ScLaZnIn (F-43m)

This crystal was built from CaLaZnIn (F-43m) by replacing Ca by Sc.

Our DFT code relaxed the cell in r2SCAN, with our DFT code's soft PAW datasets, plane waves to 500 eV, Gaussian smearing of 0.1 eV. A copy was also relaxed with the hybrid HSE06 (VASP).

Computing times, on virtual CPUs of a shared AMD EPYC server
Method | k-points | One run
r2SCAN (our DFT code) | 9×9×9 | 27 s on 1 CPU
r2SCAN+SOC (our DFT code) | 9×9×9 | 46 s on 1 CPU
MS-PBEl (VASP) | 9×9×9 | not given
HSE06 (VASP) | 8×8×8 | not given
One run is the wall time to compute the 4-atom cell from scratch, at fixed geometry with those k-points, plus any analysis of its bands, orbitals and charges, which differs between methods. HSE06 (VASP) takes its exact exchange from every second k-point along each axis.

The plasma energy is the unscreened one, from the bands' slopes on the Fermi surface, which was sampled on a fine grid of its own, and not on the k-mesh. It is not the plasmon's energy, which is shifted by transitions between bands. Among metals that have been measured, Drude fits to optical data mostly come within 10% of such values for simple and noble metals. They are up to about 40% lower for transition metals and their compounds, and lower still for strongly correlated ones. The resistivity is only the part that phonons cause in a perfect, ordered crystal, by the Boltzmann equation with harmonic phonons and no thermal expansion. In tests, half of 74 compounds measured 1.1 to 2 times r2SCAN's value, or 1.2 to 2.1 times PBEsol's, in part from their defects. A quarter measured more, carbides often several times as much, and a few about a third less than was computed. HSE06 tends to make a metal's bands too wide and its moments too large, so a GGA is often nearer to measurement.

The crystal is cubic (F-43m). Its primitive cell in fractional coordinates:
a, b, c = 5.209, 5.209, 5.209 Å; α, β, γ = 60°, 60°, 60°
Sc 0 0 0
Zn 0.75 0.75 0.75
In 0.25 0.25 0.25
La 0.5 0.5 0.5

At 0 K, r2SCAN finds no imaginary vibration in a supercell of 32 atoms.

Formation energy (eV/atom): r2SCAN gives −0.422, HSE06 gives −0.434
Volume per atom (Å³): r2SCAN gives 24.98, HSE06 gives 25.03
Resistivity from phonons at 300 K (mean over directions), in μΩ cm: r2SCAN gives 60.1
Drude plasma energy (mean over directions), in eV: r2SCAN gives 3.28

It has no band gap in r2SCAN, and the states at the Fermi level are mainly Sc d and La d. It has none in HSE06 either.